Orthorhombic Ta2WMo2 from first principles

Ta2WMo2 was built from Ti2WMo2 (Fmm2; itself made from Mo by substitution) by replacing Ti by Ta.

Method
VASP relaxed the cell in r2SCAN, with PBE PAW potentials (Mo_sv, Ta_pv, W_sv), a 500 eV cutoff, Gaussian smearing of 0.1 eV. A copy was also relaxed with PBEsol (VASP) and the machine-learned potential PET-OMAD-S.

Computing times, on virtual CPUs of a shared Intel Xeon server
Method | k-points | One run
r2SCAN (VASP) | 15×15×15 | 2.8 min on 12 CPUs
PBEsol (VASP) | 15×15×15 | 2.8 min on 6 CPUs
LAK (VASP) | 15×15×15 | 6 min on 6 CPUs
PET-OMAD-S | n/a | under 1 s on 1 CPU
One run is the wall time to compute the 5-atom cell from scratch, at fixed geometry with those k-points, plus any analysis of its bands, orbitals and charges, which differs between methods.

The density of states is a broadened average over interpolated bands, and can be 20% or more from the value at the Fermi level itself.

Properties
Property | Method and value
Formation energy (eV/atom) | r2SCAN gives −0.051, PBEsol gives −0.055, PET-OMAD-S gives −0.030
Volume per atom (Å³) | r2SCAN gives 16.61, PBEsol gives 16.27, PET-OMAD-S gives 16.27
Bulk modulus (GPa) | PET-OMAD-S gives 229
Density of states at E_F (states/eV per atom) | r2SCAN gives 0.57, PBEsol gives 0.56

It has no band gap in r2SCAN, and the states at the Fermi level are mainly Ta d and Mo d.

Stability
At 0 K, PET-OMAD-S finds no imaginary vibration in a supercell of 80 atoms.

Structure
The crystal is orthorhombic (Fmm2). Its primitive cell in fractional coordinates:
a, b, c = 2.801, 2.801, 11.415 Å; α, β, γ = 94.57°, 85.43°, 69.51°
Ta 0.5965 0.4035 0.8071
Ta 0.2028 0.7972 0.5944
Mo 0.9964 0.0036 0.0072
Mo 0.4004 0.5996 0.1992
W 0.8039 0.1961 0.3921